BaSr3C8 (C2)

BaSr3C8 was derived from BaC2 (C2/c) by replacing 75% of the Ba by Sr in an ordered pattern.

We optimised the atoms and lattice with plane-wave r2SCAN in our DFT code, keeping the symmetry. We then ran G0W0@r2SCAN (VASP) on the result. For comparison we relaxed it with PBEsol (our DFT code).

Computing times, on virtual CPUs of a shared AMD EPYC server
Method | k-points | One run
r2SCAN (our DFT code) | 6×4×6 | 2.5 min on 1 CPU
PBEsol (our DFT code) | 6×4×6 | 84 s on 1 CPU
r2SCAN+D3(BJ)-ATM (our DFT code) | 6×4×6 | 82 s on 1 CPU
TASK (VASP) | 6×4×6 | not given
HSE06 (our DFT code) | 3×2×3 | 54 s on 1 CPU
G0W0@r2SCAN (VASP) | 4×2×4 | not given
evGW0@r2SCAN (VASP) | 2×2×2 | not given
One run is the wall time to compute the 12-atom cell from scratch, at fixed geometry with those k-points, plus any analysis of its bands, orbitals and charges, which differs between methods.

The G0W0@r2SCAN gap is rough, as its basis and k-mesh aren't fully converged. The formation energy's elemental references include diamond-cubic C.

data_BaSr3C8
_symmetry_space_group_name_H-M 'C2'
_symmetry_Int_Tables_number 5
_cell_length_a 15.195
_cell_length_b 4.461
_cell_length_c 7.271
_cell_angle_alpha 90
_cell_angle_beta 96.57
_cell_angle_gamma 90
loop_
_atom_site_label
_atom_site_fract_x
_atom_site_fract_y
_atom_site_fract_z
C1 0.0992 0.9564 0.3387
C2 0.0991 0.4823 0.8792
C3 0.3439 0.779 0.1194
C4 0.3408 0.2809 0.597
Sr1 0.2473 0.3093 0.2452
Ba1 0 0.4316 0.5
Sr2 0 0.9526 0

Band gap (eV): r2SCAN gives 2.69, G0W0@r2SCAN gives 4.42, PBEsol gives 2.18
Formation energy (eV/atom): r2SCAN gives −0.201, PBEsol gives 0.091
Volume per atom (Å³): r2SCAN gives 20.40, PBEsol gives 19.70
Mean static permittivity: r2SCAN gives 8.9, PBEsol gives 9.5
Bulk modulus (GPa): PBEsol gives 49

In r2SCAN the gap is indirect; the valence edge is mainly C p; the conduction edge is mainly C p and Sr d. The self-consistent evGW0@r2SCAN in the program VASP gives a band gap of 4.62 eV.

At 0 K, r2SCAN finds no imaginary vibration at the zone centre. Its r2SCAN energy of mixing from BaC2 and SrC2 in the C2/c structure is +6 meV/atom.